Relaxed structures: Zr2ZnAl

In Zr2ZnAl, every Zn atom was replaced by Cu, Cd or Hg. Each began in the structure of Zr2ZnAl, and the atoms and the lattice relaxed within its symmetry.

Zr2ZnAl (P4/mmm), relaxed in PBEsol (VASP):
{"group": "P4/mmm", "cell": {"a": 3.015, "c": 8.039}, "sites": [["Al", "1d", 0.5, 0.5, 0.5], ["Zn", "1c", 0.5, 0.5, 0], ["Zr", "2g", 0, 0, 0.2457]]}

Zr2ZnAl (P4/mmm), relaxed in LDA (GPAW):
{"group": "P4/mmm", "cell": {"a": 2.982, "c": 7.939}, "sites": [["Al", "1d", 0.5, 0.5, 0.5], ["Zn", "1c", 0.5, 0.5, 0], ["Zr", "2g", 0, 0, 0.2442]]}

Zr2ZnAl (P4/mmm), relaxed in SOGGA (VASP):
{"group": "P4/mmm", "cell": {"a": 3.01, "c": 8.009}, "sites": [["Al", "1d", 0.5, 0.5, 0.5], ["Zn", "1c", 0.5, 0.5, 0], ["Zr", "2g", 0, 0, 0.2453]]}

Zr2ZnAl (P4/mmm), relaxed in HSE06 (VASP):
{"group": "P4/mmm", "cell": {"a": 3.056, "c": 8.044}, "sites": [["Al", "1d", 0.5, 0.5, 0.5], ["Zn", "1c", 0.5, 0.5, 0], ["Zr", "2g", 0, 0, 0.2469]]}

Zr2CuAl (P4/mmm), relaxed in LDA (GPAW):
{"group": "P4/mmm", "cell": {"a": 2.978, "c": 7.686}, "sites": [["Al", "1d", 0.5, 0.5, 0.5], ["Cu", "1c", 0.5, 0.5, 0], ["Zr", "2g", 0, 0, 0.2359]]}

Zr2CuAl (P4/mmm), relaxed in SOGGA (VASP):
{"group": "P4/mmm", "cell": {"a": 3.01, "c": 7.722}, "sites": [["Al", "1d", 0.5, 0.5, 0.5], ["Cu", "1c", 0.5, 0.5, 0], ["Zr", "2g", 0, 0, 0.2364]]}

Zr2CuAl (P4/mmm), relaxed in r2SCAN (VASP):
{"group": "P4/mmm", "cell": {"a": 3.057, "c": 7.726}, "sites": [["Al", "1d", 0.5, 0.5, 0.5], ["Cu", "1c", 0.5, 0.5, 0], ["Zr", "2g", 0, 0, 0.2372]]}

Zr2CuAl (P4/mmm), relaxed in HSE06 (VASP):
{"group": "P4/mmm", "cell": {"a": 3.073, "c": 7.665}, "sites": [["Al", "1d", 0.5, 0.5, 0.5], ["Cu", "1c", 0.5, 0.5, 0], ["Zr", "2g", 0, 0, 0.2405]]}

Zr2CdAl (P4/mmm), relaxed in PBEsol (VASP):
{"group": "P4/mmm", "cell": {"a": 2.997, "c": 8.758}, "sites": [["Al", "1d", 0.5, 0.5, 0.5], ["Cd", "1c", 0.5, 0.5, 0], ["Zr", "2g", 0, 0, 0.2694]]}

Zr2CdAl (P4/mmm), relaxed in LDA (GPAW):
{"group": "P4/mmm", "cell": {"a": 2.963, "c": 8.626}, "sites": [["Al", "1d", 0.5, 0.5, 0.5], ["Cd", "1c", 0.5, 0.5, 0], ["Zr", "2g", 0, 0, 0.2675]]}

Zr2CdAl (P4/mmm), relaxed in SOGGA (VASP):
{"group": "P4/mmm", "cell": {"a": 2.989, "c": 8.738}, "sites": [["Al", "1d", 0.5, 0.5, 0.5], ["Cd", "1c", 0.5, 0.5, 0], ["Zr", "2g", 0, 0, 0.2691]]}

Zr2CdAl (P4/mmm), relaxed in r2SCAN (VASP):
{"group": "P4/mmm", "cell": {"a": 3.021, "c": 8.873}, "sites": [["Al", "1d", 0.5, 0.5, 0.5], ["Cd", "1c", 0.5, 0.5, 0], ["Zr", "2g", 0, 0, 0.2713]]}

Zr2CdAl (P4/mmm), relaxed in HSE06 (VASP):
{"group": "P4/mmm", "cell": {"a": 3.021, "c": 8.877}, "sites": [["Al", "1d", 0.5, 0.5, 0.5], ["Cd", "1c", 0.5, 0.5, 0], ["Zr", "2g", 0, 0, 0.2727]]}

Zr2HgAl (P4/mmm), relaxed in LDA (GPAW):
{"group": "P4/mmm", "cell": {"a": 2.996, "c": 8.46}, "sites": [["Al", "1d", 0.5, 0.5, 0.5], ["Hg", "1c", 0.5, 0.5, 0], ["Zr", "2g", 0, 0, 0.2639]]}

Zr2HgAl (P4/mmm), relaxed in SOGGA (VASP):
{"group": "P4/mmm", "cell": {"a": 3.02, "c": 8.51}, "sites": [["Al", "1d", 0.5, 0.5, 0.5], ["Hg", "1c", 0.5, 0.5, 0], ["Zr", "2g", 0, 0, 0.2635]]}

Zr2HgAl (P4/mmm), relaxed in HSE06 (VASP):
{"group": "P4/mmm", "cell": {"a": 3.052, "c": 8.603}, "sites": [["Al", "1d", 0.5, 0.5, 0.5], ["Hg", "1c", 0.5, 0.5, 0], ["Zr", "2g", 0, 0, 0.2648]]}

Zr2CdAl (P4/mmm), held on the lattice of Zr2ZnAl, relaxed in PBEsol (VASP):
{"group": "P4/mmm", "cell": {"a": 3.015, "c": 8.039}, "sites": [["Al", "1d", 0.5, 0.5, 0.5], ["Cd", "1c", 0.5, 0.5, 0], ["Zr", "2g", 0, 0, 0.2628]]}

Zr2CdAl (P4/mmm), held on the lattice of Zr2ZnAl, relaxed in LDA (GPAW):
{"group": "P4/mmm", "cell": {"a": 2.982, "c": 7.94}, "sites": [["Al", "1d", 0.5, 0.5, 0.5], ["Cd", "1c", 0.5, 0.5, 0], ["Zr", "2g", 0, 0, 0.2618]]}

Zr2CdAl (P4/mmm), held on the lattice of Zr2ZnAl, relaxed in SOGGA (VASP):
{"group": "P4/mmm", "cell": {"a": 3.01, "c": 8.01}, "sites": [["Al", "1d", 0.5, 0.5, 0.5], ["Cd", "1c", 0.5, 0.5, 0], ["Zr", "2g", 0, 0, 0.2623]]}

Zr2CdAl (P4/mmm), held on the lattice of Zr2ZnAl, relaxed in r2SCAN (VASP):
{"group": "P4/mmm", "cell": {"a": 3.047, "c": 8.075}, "sites": [["Al", "1d", 0.5, 0.5, 0.5], ["Cd", "1c", 0.5, 0.5, 0], ["Zr", "2g", 0, 0, 0.2633]]}

Zr2CdAl (P4/mmm), held on the lattice of Zr2ZnAl, relaxed in HSE06 (VASP):
{"group": "P4/mmm", "cell": {"a": 3.055, "c": 8.044}, "sites": [["Al", "1d", 0.5, 0.5, 0.5], ["Cd", "1c", 0.5, 0.5, 0], ["Zr", "2g", 0, 0, 0.2657]]}
